Relaxed structures from a DFT study of interstitial As in MgAl2O4 (Fd-3m)

They can include metastable forms and reference structures, such as a clean host or a free molecule. Learned potentials proposed many of the starting structures, and made any amorphous part.

A periodic cell (Al24AsMg12O48, charge +4, net moment 1 μB), relaxed in DD-RSH-CAM:
85
Lattice="-8.0847 -4.0424 4.0424 -4.0424 4.0424 8.0847 -4.0424 8.0847 -4.0424" pbc="T T T"
Al -4.017 6.054 -1.917
Al -6.058 8.065 -1.893
O -5.928 6.158 -1.801
Al -2.016 2.041 0.027
Al -8.001 4.01 0.046
O -10.009 4.206 -0.027
O -4.088 6.172 -0.03
O -5.922 7.956 -0.015
O -3.857 1.889 0.115
Al -5.919 6.086 0.059
O -6.168 4.189 0.158
O -8.133 5.944 0.222
As -9.886 6.066 0.231
Mg -11.944 4.31 0.466
Mg -7.199 1.118 0.918
Mg -7.084 9.082 1.052
O -3.825 0.122 1.877
O -10.191 1.89 1.925
O -2.089 1.907 1.932
O -6.16 5.966 1.927
Al -3.954 2.029 2.037
Al -6.029 4.06 2.049
O -7.914 4.151 1.955
O -9.934 6.196 1.968
O -8.085 -0.125 2.15
Al -10.101 -0.001 2.054
O -4.162 3.9 2.135
Al -10.108 8.129 2.136
Mg -5.623 -0.274 2.221
O -5.908 1.956 2.163
Al -7.968 6.063 2.185
O -8.2 7.985 2.238
O -12.247 3.898 2.257
Mg -9.108 3.061 3.064
Mg -5.021 7.066 3.062
O -8.135 -1.917 3.938
O -9.962 -0.117 3.942
O -5.936 3.934 3.934
Al -6.05 2.098 4.037
O -4.153 2.141 3.962
Al -4.01 4.029 4.04
O -8.238 6.163 3.992
O -10.007 7.94 3.98
Al -8.123 0.019 4.072
O -7.926 1.881 4.146
Al -12.08 4.064 4.112
Al -8.096 8.069 4.111
O -6.12 -0.084 4.158
O -10.187 4.195 4.241
O -11.975 5.967 4.237
O -6.193 8.176 4.185
O -7.944 10.163 4.212
Al -10.107 6.06 4.259
Mg -11.067 0.993 5.112
Mg -7.059 5.056 5.097
Mg -11.124 9.124 5.146
O -7.939 0.107 5.95
O -6.181 1.846 5.878
O -11.986 4.186 6.045
O -3.899 4.162 6.041
O -7.968 8.22 5.968
Al -8.088 2.012 6.072
Al -10.086 4.048 6.134
O -10.216 5.959 6.092
Al -12.15 6.079 6.105
O -9.969 2.157 6.22
O -8.166 3.926 6.224
O -5.918 6.199 6.194
O -12.254 7.984 6.25
O -14.068 6.22 6.261
Mg -5.115 2.916 6.933
Mg -9.027 -1.044 7.086
Mg -9.043 7.095 7.142
O -8.138 2.13 7.971
O -12.345 6.255 8.006
Al -10.065 1.987 8.07
O -9.947 3.913 8.15
Al -7.979 4.031 8.079
Al -14.169 5.96 8.121
O -10.194 0.099 8.201
O -11.988 1.872 8.205
O -5.973 4.153 8.214
Al -10.075 -0.009 10.049
O -10.2 1.908 10
Al -12.147 2.019 10.063

A periodic cell (Al24AsMg12O48, charge +2, net moment 1 μB), relaxed in DD-RSH-CAM:
85
Lattice="-8.0847 -4.0424 4.0424 -4.0424 4.0424 8.0847 -4.0424 8.0847 -4.0424" pbc="T T T"
Al -4.033 6.023 -2.042
Al -6.002 8.097 -2.018
O -6.077 6.122 -1.927
Mg -8.133 6.094 -1.712
O -9.98 3.879 -0.128
O -4.162 6.136 -0.147
O -5.926 7.929 -0.129
Al -2.047 2.006 0.021
O -3.944 1.891 0.147
Al -8.056 3.968 0.061
O -6.141 4.098 0.146
O -7.898 5.85 0.141
Al -6.011 6.01 0.061
Mg -7.11 1.023 0.988
Mg -11.105 5.024 0.978
Mg -7.072 9.046 0.984
O -3.871 0.089 1.901
O -10.225 1.876 1.895
O -2.141 1.899 1.928
O -7.956 4.101 1.929
O -6.149 5.918 1.926
Al -4.024 2.078 2.041
Al -6.06 4.04 2.046
Al -8.074 6.021 2.004
O -12.241 3.877 2.108
O -9.98 6.123 2.106
O -8.183 7.924 2.104
Al -10.08 8.018 2.058
O -8.262 -0.121 2.174
O -5.958 2.153 2.19
O -4.154 3.93 2.18
As -5.752 -0.351 2.675
Mg -9.11 2.999 3.029
Mg -5.049 7.054 3.042
O -8.218 -1.89 3.947
O -8.171 6.115 3.905
O -9.904 7.845 3.869
O -10.059 -0.127 3.961
O -4.193 2.115 3.955
O -5.95 3.949 3.976
Al -12.121 4.006 4.037
Al -10.069 5.974 4.016
Al -8.034 8.019 4.01
Al -8.245 0.02 4.127
Al -6.11 2.139 4.133
Al -4.049 4.032 4.072
O -7.981 9.944 4.148
O -8.007 1.91 4.207
O -10.221 4.105 4.162
O -11.992 5.923 4.156
O -6.169 8.175 4.153
O -6.286 0.172 4.261
Mg -10.954 8.905 4.849
Mg -11.15 1.013 5.079
Mg -7.1 5.039 5.08
O -12.005 4.115 5.943
O -10.211 5.919 5.938
O -7.99 8.17 5.929
O -7.988 0.102 6.011
O -6.199 1.884 6.012
O -3.947 4.141 5.977
Al -12.11 6.015 6.044
Al -8.093 1.995 6.102
Al -10.111 4.014 6.069
O -14.01 6.149 6.148
Al -14.185 7.997 6.072
Al -6.104 8.068 6.068
O -9.98 2.095 6.214
O -8.192 3.881 6.213
O -5.991 6.161 6.207
O -12.212 8.076 6.159
Mg -9.11 -1.045 7.111
Mg -5.051 3.016 7.102
Mg -9.091 7.043 7.076
O -12.231 6.161 7.929
O -9.993 3.901 7.967
Al -10.15 1.984 8.061
O -8.198 2.104 8.128
Al -8.075 4.057 8.059
Al -14.151 6.031 8.075
O -10.239 0.089 8.222
O -12.025 1.897 8.237
O -6.176 4.153 8.211
O -10.227 1.834 9.999
Al -12.222 1.982 10.122

A periodic cell (Al24AsMg12O48, charge +1), relaxed in DD-RSH-CAM:
85
Lattice="-8.0847 -4.0424 4.0424 -4.0424 4.0424 8.0847 -4.0424 8.0847 -4.0424" pbc="T T T"
Al -4.107 6.117 -2.17
O -6.004 6.223 -1.952
O -4.314 6.326 -0.243
Al -2.007 2.008 -0.054
O -10.025 3.925 -0.149
Al -6.227 6.12 -0.054
O -5.989 8.039 -0.134
Al -8.157 4.049 -0.011
O -3.918 1.893 0.128
O -6.329 4.175 0.094
O -8.063 5.984 0.101
As -3.674 4.779 0.394
Mg -7.1 1.048 0.98
Mg -11.114 5.063 0.977
Mg -7.122 9.11 1.019
O -3.915 0.16 1.94
O -10.277 1.908 1.881
O -2.14 2.063 1.907
O -8.056 4.167 1.915
O -6.221 5.953 1.86
Al -2.03 0.045 2.02
Al -4.104 2.009 2.034
Al -6.184 4.031 2.026
Al -8.144 6.068 2.009
O -8.187 -0.109 2.075
O -6.014 2.13 2.147
O -12.268 3.99 2.111
O -10.048 6.188 2.146
O -8.24 7.97 2.111
O -4.27 3.87 2.217
Mg -5.095 -0.971 3.006
Mg -5.046 7.041 2.99
Mg -9.146 2.996 3.053
O -9.898 -0.181 3.836
O -8.172 -1.916 3.875
O -4.212 2.136 3.948
O -6.015 3.935 3.942
O -8.214 6.187 3.895
O -10.028 7.968 3.91
Al -8.054 -0.001 3.97
Al -6.104 2.03 4.046
Al -8.104 8.091 3.981
Al -4.115 4.048 4.067
Al -12.113 4.081 4.069
Al -10.071 6.057 4.077
O -6.179 8.21 4.085
O -7.991 10.026 4.077
O -6.217 0.11 4.177
O -7.985 1.903 4.176
O -10.21 4.148 4.182
O -11.938 5.903 4.24
Mg -7.107 5.092 5.033
Mg -11.127 9.089 5.051
O -7.997 8.217 5.812
O -3.913 4.152 5.909
O -8.112 0.113 5.977
Mg -10.136 0.415 6
O -6.202 1.895 5.963
O -11.997 4.149 5.97
O -10.189 5.965 5.989
Al -6.063 8.074 5.961
Al -6.096 -0.008 6.074
Al -8.029 2.129 6.107
Al -10.083 4.069 6.093
Al -12.101 6.056 6.107
O -14.034 6.189 6.129
O -5.942 6.173 6.121
O -12.271 7.968 6.148
O -8.149 3.991 6.207
O -9.859 2.243 6.309
Mg -5.08 3.073 7.04
Mg -9.07 7.151 7.108
Mg -8.968 -1.21 7.215
O -10.202 0.117 8.048
O -8.142 2.201 8.031
O -9.968 3.987 8.023
Al -14.17 6.066 8.037
O -12.285 6.187 7.963
Al -10.069 2.123 8.137
Al -8.07 4.085 8.105
O -12.002 1.906 8.186
O -6.148 4.203 8.22
O -10.21 1.892 9.967
Al -10.106 -0.008 10.08
Al -12.127 2.029 10.069

A periodic cell (Al24AsMg12O48, net moment 1 μB), relaxed in DD-RSH-CAM:
85
Lattice="-8.0847 -4.0424 4.0424 -4.0424 4.0424 8.0847 -4.0424 8.0847 -4.0424" pbc="T T T"
Al -4.062 6.045 -2.076
O -5.966 6.153 -1.957
O -4.145 6.142 -0.187
O -5.876 7.903 -0.17
Al -2.005 1.957 -0.121
O -9.986 3.94 -0.089
Al -6.065 6.049 -0.057
O -3.932 1.915 0.013
Al -8.083 4.052 0.011
O -6.183 4.175 0.123
O -7.983 5.944 0.138
Mg -7.053 1.026 1.04
Mg -11.17 5.059 0.967
O -2.025 1.84 1.679
Mg -6.387 8.401 1.688
Al -3.965 2.091 1.84
Al -2.007 -0.014 1.941
O -3.905 0.162 1.856
O -10.229 1.871 1.861
O -7.945 4.153 1.943
O -6.206 6.081 1.914
Al -6.043 4.068 2.014
O -4.21 4.098 2.012
O -8.226 -0.11 2.097
O -12.232 3.886 2.07
Al -8.163 6.015 2.055
O -5.885 2.147 2.157
O -10.076 6.099 2.17
O -8.321 7.825 2.256
Mg -9.155 3.035 2.998
Mg -5.029 -0.92 3.094
Mg -4.952 6.954 3.137
O -3.33 2.54 3.481
O -8.23 -1.945 3.855
O -10.031 -0.144 3.856
O -5.888 3.916 3.924
Al -12.131 4.012 3.979
Al -3.938 4.165 3.98
O -8.268 6.098 3.978
O -10.082 7.908 3.975
O -6.197 8.18 4.016
Al -8.184 -0.06 4.057
O -8.073 1.892 4.145
Al -6.262 1.99 4.058
Al -10.171 6.019 4.057
Al -8.173 8.033 4.063
O -7.989 9.958 4.126
O -6.369 -0.002 4.209
O -10.276 4.11 4.173
O -12.056 5.913 4.166
As -4.071 1.435 4.609
Mg -11.081 1.049 4.971
Mg -7.091 5.002 5.045
Mg -11.176 9.101 5.028
O -3.881 4.157 5.911
O -7.976 8.168 5.905
O -8.135 0.057 5.978
O -6.37 1.828 6.04
O -12.146 4.133 5.955
O -10.267 5.907 5.965
Al -6.068 8.063 6.013
Al -6.234 -0.083 6.119
Al -8.188 1.976 6.105
O -8.249 3.909 6.147
Al -10.137 4.025 6.07
Al -12.117 6.089 6.088
O -5.941 6.167 6.085
Al -14.109 8.118 6.081
O -10.048 2.153 6.198
O -13.94 6.2 6.243
O -12.207 7.988 6.222
Mg -5.049 2.957 6.968
Mg -9.135 7.088 7.033
Mg -9.311 -1.114 7.141
O -8.22 2.187 7.991
O -10.006 3.957 7.969
Al -8.074 4.043 8.033
O -12.211 6.198 8.024
O -6.193 4.101 8.073
Al -14.144 6.091 8.086
O -11.934 1.924 8.247
Al -10.049 2.083 8.164
O -10.07 0.279 8.277
Al -12.082 2.029 10.115
O -10.196 1.977 10.066

A periodic cell (Al24AsMg12O48, charge -1), relaxed in DD-RSH-CAM:
85
Lattice="-8.0847 -4.0424 4.0424 -4.0424 4.0424 8.0847 -4.0424 8.0847 -4.0424" pbc="T T T"
Al -4.056 6.042 -2.081
O -5.957 6.148 -1.961
O -4.133 6.136 -0.193
O -5.851 7.896 -0.179
Al -1.998 1.928 -0.138
O -9.977 3.941 -0.082
Al -6.064 6.053 -0.054
O -3.92 1.909 0.008
Al -8.079 4.059 0.015
O -6.186 4.18 0.121
O -7.985 5.945 0.14
Mg -7.052 1.022 1.044
Mg -11.173 5.066 0.953
Mg -6.456 8.437 1.639
O -1.993 1.804 1.66
O -3.875 0.133 1.781
Al -1.989 -0.03 1.908
O -10.224 1.867 1.861
Al -3.96 2.054 1.857
O -7.947 4.154 1.944
O -6.218 6.085 1.906
Al -6.041 4.063 2.022
O -4.235 4.118 1.998
O -8.233 -0.102 2.101
O -5.894 2.149 2.141
O -12.212 3.876 2.061
Al -8.166 6.015 2.055
O -10.086 6.091 2.177
O -8.334 7.811 2.278
Mg -9.154 3.035 2.996
Mg -4.959 6.954 3.12
Mg -4.965 -0.783 3.167
O -3.308 2.582 3.435
O -8.238 -1.936 3.856
O -10.046 -0.148 3.854
O -5.896 3.934 3.924
Al -12.126 4.009 3.977
Al -3.939 4.142 4.024
O -8.272 6.092 3.987
O -10.092 7.902 3.987
O -6.194 8.175 4.03
Al -8.214 -0.065 4.08
O -8.093 1.891 4.146
Al -6.27 1.975 4.07
Al -10.172 6.02 4.06
Al -8.175 8.031 4.068
O -7.983 9.949 4.131
O -6.43 -0.03 4.246
O -10.274 4.11 4.172
O -12.055 5.912 4.169
As -4.115 1.445 4.597
Mg -11.088 1.039 4.98
Mg -7.089 4.999 5.049
Mg -11.181 9.113 5.025
O -3.848 4.233 5.949
O -7.977 8.163 5.91
O -8.194 0.042 5.996
O -12.123 4.132 5.957
O -10.265 5.913 5.969
Al -6.069 8.056 6.011
Al -6.267 -0.089 6.127
O -6.431 1.791 6.068
Al -8.217 1.956 6.11
O -8.26 3.906 6.137
Al -10.145 4.024 6.076
Al -12.116 6.089 6.091
O -5.941 6.174 6.077
Al -14.094 8.145 6.098
O -10.062 2.154 6.2
O -12.193 7.993 6.23
O -13.924 6.198 6.251
Mg -4.981 2.88 6.833
Mg -9.131 7.088 7.048
Mg -9.35 -1.128 7.158
O -8.228 2.184 7.984
O -10.006 3.967 7.963
Al -8.047 4.03 8.009
O -6.157 4.073 8.014
O -12.203 6.199 8.029
Al -14.14 6.084 8.082
O -11.928 1.93 8.248
Al -10.046 2.097 8.191
O -10.043 0.295 8.313
O -10.161 2.037 10.09
Al -12.054 2.054 10.124

A periodic cell (Al24AsMg12O48, charge -2, net moment 1 μB), relaxed in DD-RSH-CAM:
85
Lattice="-8.0847 -4.0424 4.0424 -4.0424 4.0424 8.0847 -4.0424 8.0847 -4.0424" pbc="T T T"
Al -4.04 6.209 -2.082
O -5.941 6.225 -1.885
O -9.93 4.03 -0.231
O -4.119 6.205 -0.109
O -5.936 7.973 -0.05
Al -8.025 4.096 -0.046
Al -6.011 6.07 0.037
Al -1.994 2.079 0.141
O -6.113 4.156 0.113
O -7.924 5.966 0.125
O -4.51 1.746 0.372
Mg -6.496 1.452 0.54
Mg -11.076 4.965 1.014
Mg -7.042 9.105 1.055
O -10.353 2.364 1.764
As -8.134 0.3 1.909
O -7.933 4.19 1.908
O -6.133 5.964 1.944
O -3.947 0.03 2
O -2.241 1.851 1.969
Al -8.046 6.069 2.047
Al -10.08 8.068 2.03
Al -2.09 -0.002 2.087
Al -4.144 1.958 2.111
O -4.175 3.857 2.127
Al -6.052 4.064 2.091
O -9.966 6.144 2.138
O -8.219 7.983 2.096
O -12.337 4.044 2.166
O -6.014 2.19 2.286
Mg -9.048 2.993 3.003
Mg -5.116 -1.043 3.063
Mg -5 7.048 3.247
O -8.249 -2.049 3.848
O -8.175 6.232 3.937
O -9.982 7.984 3.908
Al -8.156 8.259 3.932
O -4.152 2.106 3.972
O -5.92 3.939 3.989
Al -3.977 4 3.983
Al -10.048 6.056 4.049
O -6.331 8.376 3.985
Al -6.078 2.045 4.102
Al -12.112 4.049 4.079
O -8.062 10.15 4.058
Al -8.114 -0.014 4.241
O -6.163 0.09 4.24
O -7.942 1.934 4.248
O -10.179 4.159 4.156
O -11.958 5.944 4.165
O -9.888 -0.187 4.431
Mg -11.043 9.128 5.045
Mg -7.01 5.153 5.139
O -5.44 6.336 5.124
Mg -11.132 1.038 5.162
Al -6.34 7.751 5.783
O -8.048 8.412 5.818
O -3.87 4.133 5.866
O -6.14 1.925 5.981
Al -10.048 4.001 6.026
O -11.976 4.155 5.968
O -10.157 5.952 5.973
Al -12.072 6.082 6.046
Al -14.036 8.066 5.981
O -7.868 0.081 6.054
O -9.856 2.118 6.1
Al -8.011 2.063 6.079
O -13.975 6.214 6.145
O -12.156 8.008 6.113
O -8.134 3.934 6.175
O -7.004 6.416 6.773
Mg -9.062 -1.084 7.024
Mg -5.107 3.179 7.028
Mg -8.85 7.077 7.026
O -11.722 1.736 7.884
O -9.954 3.81 7.866
O -12.173 6.306 7.877
Al -9.984 1.953 7.982
O -8.12 2.129 7.958
Al -8.122 4.041 8.099
Al -14.141 6.176 8.065
O -10.097 0.004 8.17
O -6.267 4.227 8.219
O -10.122 1.84 9.911
Al -11.964 1.905 9.965

A periodic cell (Al24AsMg12O48, charge -3), relaxed in DD-RSH-CAM:
85
Lattice="-8.0847 -4.0424 4.0424 -4.0424 4.0424 8.0847 -4.0424 8.0847 -4.0424" pbc="T T T"
Al -4.031 6.193 -2.092
O -5.934 6.206 -1.883
Al -6.141 8.069 -1.945
O -9.923 4.045 -0.256
Al -8.023 4.092 -0.064
O -4.107 6.186 -0.116
Al -6.009 6.054 0.032
O -5.937 7.947 -0.04
O -6.111 4.15 0.098
O -7.931 5.96 0.114
Al -1.941 2.091 0.19
O -4.522 1.747 0.384
Mg -6.557 1.408 0.623
Mg -11.069 4.937 1.028
Mg -7.035 9.101 1.053
O -10.369 2.431 1.724
O -7.932 4.168 1.895
O -6.137 5.948 1.925
O -3.964 0.016 2.013
As -8.193 0.305 1.994
O -2.261 1.822 2.011
Al -8.051 6.052 2.036
Al -10.061 8.086 2.042
Al -4.143 1.958 2.122
O -4.172 3.872 2.132
Al -6.05 4.049 2.088
O -9.964 6.144 2.13
O -8.208 7.972 2.094
O -12.351 4.031 2.177
O -5.981 2.193 2.299
Mg -9.006 2.888 2.969
Mg -5.16 -1.047 3.065
Mg -5.026 7.048 3.223
O -8.231 -2.043 3.948
O -8.196 6.207 3.917
O -9.966 7.98 3.911
Al -8.146 8.265 3.927
O -6.327 8.395 3.93
O -4.135 2.116 3.986
O -5.926 3.903 3.974
Al -3.993 4.011 3.982
Al -10.05 6.042 4.032
O -8.072 10.156 4.048
Al -6.07 2.047 4.119
Al -12.103 4.04 4.066
O -10.169 4.138 4.145
O -11.963 5.947 4.142
Al -8.097 0.016 4.267
O -6.132 0.12 4.267
O -7.909 2 4.331
O -9.85 -0.199 4.596
O -5.594 6.198 4.955
Mg -11.034 9.125 5.037
Mg -7.072 5.082 5.093
Mg -11.121 1.048 5.182
Al -6.3 7.647 5.692
O -3.884 4.189 5.848
O -8.015 8.388 5.792
O -10.154 5.953 5.95
O -6.101 1.949 6.018
Al -10.049 4.008 6.032
O -11.979 4.157 5.952
Al -12.074 6.095 6.024
O -7.828 0.126 6.098
O -9.849 2.137 6.119
Al -7.986 2.079 6.118
O -13.983 6.237 6.124
O -12.156 8.013 6.097
O -8.141 3.953 6.218
O -6.942 6.434 6.832
Mg -9.074 -1.054 6.975
Mg -5.091 3.234 7.036
Mg -8.823 7.06 7.031
O -11.723 1.767 7.877
O -9.968 3.822 7.88
O -12.176 6.301 7.855
Al -9.978 1.968 7.988
O -8.115 2.146 7.979
Al -14.132 6.183 8.047
Al -8.129 4.057 8.125
O -10.103 0.02 8.153
O -6.269 4.223 8.253
Al -12.04 2.003 9.801
O -10.133 1.861 9.878
Al -10.017 0.016 10.011

A periodic cell (Al24AsMg12O48, charge +3), relaxed in HSE06:
85
Lattice="-8.0847 -4.0424 4.0424 -4.0424 4.0424 8.0847 -4.0424 8.0847 -4.0424" pbc="T T T"
Al -4.054 6.069 -2.032
O -5.908 6.201 -1.884
Al -7.909 4.125 -0.101
O -3.991 6.234 -0.106
O -5.895 8.014 -0.08
Al -2.056 2.1 -0.005
Al -5.982 6.118 0.009
O -3.91 1.911 0.125
O -9.956 4.07 0.069
O -6.082 4.204 0.137
O -7.875 6.024 0.105
Mg -11.938 4.454 0.254
Mg -7.089 1.063 1.026
Mg -7.025 9.167 1.014
O -7.981 4.291 1.846
O -3.901 0.105 1.901
O -10.216 1.872 1.88
O -2.144 1.935 1.915
As -9.816 4.306 1.932
O -6.075 5.985 1.919
Al -7.895 6.253 2.011
O -8.217 -0.085 2.095
Al -2.03 0.037 2.056
Al -4.046 2.005 2.052
O -5.957 2.158 2.132
O -12.223 3.981 2.132
Al -6.018 4.05 2.06
O -9.876 6.099 2.097
O -8.188 8.061 2.113
O -4.175 3.894 2.192
Mg -5.043 -1.012 3.032
Mg -4.995 7.11 3.066
Mg -9.733 2.384 3.707
O -8.251 -1.836 3.898
O -10.03 0.022 3.918
O -8.168 6.243 3.911
O -9.986 8.011 3.878
Al -8.058 -0.002 4.032
Al -6.099 2.025 4.007
O -4.169 2.142 3.973
O -5.959 3.945 3.956
Al -8.081 8.137 4.022
O -6.17 0.103 4.128
Al -4.057 4.036 4.065
Al -12.122 4.138 4.093
O -6.187 8.234 4.099
O -7.949 10.16 4.135
O -7.978 1.899 4.151
O -11.969 6.019 4.183
Al -10.061 6.158 4.159
O -10.186 4.23 4.261
Mg -7.107 5.062 5.039
Mg -11.083 9.149 5.035
Mg -11.209 0.929 5.19
O -7.966 0.098 5.941
O -6.226 1.878 5.894
O -7.997 8.24 5.901
Al -6.081 0.029 6.006
O -12.01 4.232 5.995
O -10.195 6.038 6.012
Al -6.073 8.072 6.019
Al -8.082 2.019 6.067
O -9.997 2.165 6.096
Al -10.091 4.118 6.143
O -3.898 4.188 6.106
Al -12.099 6.122 6.085
O -8.18 3.95 6.211
O -5.991 6.212 6.162
O -14.019 6.284 6.214
O -12.229 8.057 6.173
Mg -5.165 2.931 6.923
Mg -9.064 -1.016 7.051
Mg -9.024 7.108 7.098
O -8.193 2.146 7.961
O -10.006 3.945 7.995
O -12.22 6.279 7.982
Al -10.102 2.048 8.081
Al -8.078 4.055 8.092
Al -14.096 6.033 8.07
O -10.226 0.117 8.172
O -12.012 1.89 8.203
O -6.023 4.174 8.198
Al -10.062 0.063 10.006
O -10.209 1.925 9.983
Al -12.137 2.094 10.076

A periodic cell (Al24AsMg12O48, charge +3), relaxed in HSE06:
85
Lattice="-8.0847 -4.0424 4.0424 -4.0424 4.0424 8.0847 -4.0424 8.0847 -4.0424" pbc="T T T"
Al -2.074 4.083 -2.013
Al -4.03 6.1 -2.04
Al -6.049 8.118 -1.99
O -6.103 6.162 -1.898
O -10.014 3.927 -0.094
O -4.177 6.154 -0.142
O -5.937 7.981 -0.101
Al -2.099 2.029 0.055
Al -8.118 4.049 0.075
Al -6.033 6.064 0.061
O -4.087 1.911 0.17
O -6.166 4.032 0.163
O -7.921 5.918 0.171
Mg -6.443 1.72 0.361
Mg -11.125 5.063 1.013
Mg -7.092 9.059 1.01
O -10.204 1.917 1.928
O -6.132 5.957 1.941
O -3.931 0.111 1.952
O -2.18 1.938 1.95
O -7.961 4.161 1.963
Al -8.08 6.061 2.038
Al -4.04 2.062 2.123
O -12.26 3.93 2.13
Al -6.063 4.105 2.11
O -9.995 6.159 2.131
Al -10.09 8.029 2.057
O -8.2 7.957 2.123
O -5.977 2.218 2.222
O -4.151 3.959 2.217
O -8.183 -0.167 2.27
As -6.354 -0.084 2.287
Mg -4.238 -1.766 2.415
Mg -9.076 3.016 3.047
Mg -5.025 7.097 3.08
O -8.188 6.169 3.947
O -9.931 7.902 3.912
O -8.295 -1.916 4.006
O -10.092 -0.102 3.962
O -4.192 2.147 4.006
O -5.963 3.974 4.029
Al -10.081 6.024 4.034
Al -8.039 8.082 4.008
O -6.295 0.076 4.089
Al -6.105 2.128 4.146
Al -12.132 4.042 4.053
Al -4.062 4.055 4.104
Al -8.273 -0.01 4.232
O -8.011 1.891 4.231
O -10.205 4.15 4.173
O -11.988 5.979 4.195
O -6.15 8.204 4.179
O -7.978 10.001 4.151
Mg -11.02 8.952 4.926
Mg -11.182 1.037 5.09
Mg -7.128 5.065 5.092
O -12.011 4.134 5.945
O -7.97 8.264 5.904
O -7.988 0.093 6.046
O -6.193 1.853 5.998
Al -10.115 4.014 6.039
O -3.941 4.157 6.032
Al -8.101 2.009 6.117
Al -12.148 6.035 6.061
O -10.222 5.967 6.075
Al -14.19 7.993 6.122
O -9.999 2.095 6.204
O -8.192 3.892 6.213
O -14.028 6.158 6.168
O -6.041 6.209 6.226
O -12.284 8.153 6.197
Mg -8.991 7.199 6.994
Mg -5.086 3.02 7.118
Mg -9.141 -1.019 7.16
O -10.016 3.922 7.927
O -12.256 6.218 7.943
Al -10.169 2.016 8.049
O -8.234 2.128 8.13
Al -8.082 4.04 8.087
Al -14.139 6.057 8.114
O -6.22 4.181 8.214
O -10.234 0.154 8.297
O -12.038 1.919 8.298
O -10.267 2.077 10.125
Al -12.298 1.924 10.189

A periodic cell (Al24AsMg12O48, charge +3), relaxed in DD-RSH-CAM:
85
Lattice="-8.0847 -4.0424 4.0424 -4.0424 4.0424 8.0847 -4.0424 8.0847 -4.0424" pbc="T T T"
Al -4.054 6.065 -2.035
O -5.906 6.198 -1.882
Al -7.896 4.132 -0.111
O -4.001 6.238 -0.111
O -5.892 8.012 -0.082
Al -2.056 2.096 -0.008
Al -5.982 6.122 0
O -3.904 1.908 0.126
O -9.957 4.077 0.115
O -6.083 4.207 0.135
O -7.863 6.031 0.092
Mg -11.944 4.469 0.278
Mg -7.092 1.064 1.027
Mg -7.029 9.17 1.014
O -7.971 4.308 1.813
O -3.894 0.112 1.893
O -10.231 1.839 1.874
O -2.145 1.933 1.911
As -9.766 4.309 1.912
O -6.085 5.982 1.912
Al -4.037 2.007 2.049
Al -7.894 6.254 2.001
O -8.218 -0.092 2.099
Al -2.023 0.035 2.055
O -5.951 2.166 2.133
O -12.237 3.966 2.134
Al -5.999 4.053 2.05
O -9.852 6.065 2.092
O -8.194 8.049 2.116
O -4.169 3.898 2.184
Mg -5.042 -1.004 3.028
Mg -5 7.103 3.067
Mg -9.722 2.42 3.671
O -8.262 -1.83 3.89
O -10.024 0.012 3.914
O -5.955 3.947 3.941
O -8.168 6.238 3.908
O -9.986 7.991 3.868
Al -8.062 -0.001 4.036
Al -6.101 2.032 4.005
O -4.171 2.152 3.965
Al -8.084 8.121 4.027
O -6.173 0.113 4.137
Al -4.055 4.038 4.052
Al -12.12 4.135 4.097
O -6.195 8.227 4.1
O -7.948 10.148 4.138
O -7.982 1.893 4.162
O -11.971 6.014 4.192
Al -10.065 6.144 4.17
O -10.207 4.232 4.298
Mg -7.104 5.061 5.044
Mg -11.085 9.144 5.031
Mg -11.198 0.939 5.176
O -7.954 0.101 5.942
O -6.228 1.888 5.894
O -8.003 8.235 5.894
Al -6.081 0.048 6.009
O -12.021 4.238 6.006
O -10.207 6.038 6.016
Al -6.078 8.068 6.022
Al -8.089 2.023 6.067
O -9.995 2.165 6.11
Al -10.101 4.113 6.148
O -3.889 4.195 6.112
Al -12.109 6.117 6.09
O -8.186 3.951 6.219
O -5.989 6.218 6.164
O -14.024 6.296 6.228
O -12.24 8.056 6.182
Mg -5.155 2.936 6.932
Mg -9.06 -1.018 7.048
Mg -9.024 7.104 7.095
O -8.196 2.15 7.957
O -10.004 3.939 7.993
O -12.23 6.288 7.981
Al -10.102 2.048 8.086
Al -8.083 4.056 8.092
Al -14.105 6.017 8.078
O -10.232 0.119 8.173
O -12.01 1.885 8.212
O -6.017 4.182 8.204
Al -10.068 0.062 9.992
O -10.209 1.918 9.98
Al -12.138 2.094 10.08
